AgCu2SiS4 (I-42m)

AgCu2SiS4 was built from AuCu2SiS4 (I-42m) by replacing Au by Ag.

r2SCAN: meta-GGA DFT (our DFT code), gave the structure
PBEsol: plane-wave DFT (our DFT code), relaxed for itself

Computing times, on virtual CPUs of a shared AMD EPYC server
Method | k-points | One run
r2SCAN (our DFT code) | 9×9×9 | 1.8 min on 1 CPU
PBEsol (our DFT code) | 9×9×9 | 60 s on 1 CPU
TM (VASP) | 9×9×9 | not given
r2SCAN+D3(BJ) (our DFT code) | 9×9×9 | 65 s on 1 CPU
HSE06 (our DFT code) | 7×7×7 | 74 s on 6 CPUs
HSEsol+SOC (our DFT code) | 7×7×7 | 3.6 min on 16 CPUs
One run is the wall time to compute the 8-atom cell from scratch, at fixed geometry with those k-points, plus any analysis of its bands, orbitals and charges, which differs between methods.

The formation energy's elemental references include the S8 molecule. The resistivity is only the part that phonons cause in a perfect, ordered crystal, by the Boltzmann equation with harmonic phonons and no thermal expansion. In tests, half of 74 compounds measured 1.1 to 2 times r2SCAN's value, or 1.2 to 2.1 times PBEsol's, in part from their defects. A quarter measured more, carbides often several times as much, and a few about a third less than was computed. With a mean free path under about 3 nm a real metal's resistivity begins to saturate. That is left out, and may be why PBEsol puts titanium's and vanadium's about 25% high. Vanadium's is 60% high in r2SCAN, which makes its coupling too strong. The mean over directions is the inverse of the mean conductivity, and is near a polycrystal's value.

The crystal is tetragonal (I-42m). Its primitive cell in POSCAR format:
AgCu2SiS4
1.0
-2.7364 2.7364 4.9925
2.7364 -2.7364 4.9925
2.7364 2.7364 -4.9925
Si S Cu Ag
1 4 2 1
Direct
0.5 0.5 0
0.1501 0.5919 0
0.4081 0.4081 0.5582
0.5919 0.1501 0
0.8499 0.8499 0.4418
0.25 0.75 0.5
0.75 0.25 0.5
0 0 0

At 0 K, r2SCAN finds no imaginary vibration in a supercell of 64 atoms.

Property | r2SCAN | PBEsol
Formation energy (eV/atom) | −0.499 | −0.422
Volume per atom (Å³) | 18.69 | 18.19
Resistivity from phonons at 300 K (mean over directions), in μΩ cm | 92 | 78
Bulk modulus (GPa) | n/a | 87

It has no band gap in r2SCAN, and the states at the Fermi level are mainly S p and Cu d. It has none in HSE06 or HSEsol+SOC either.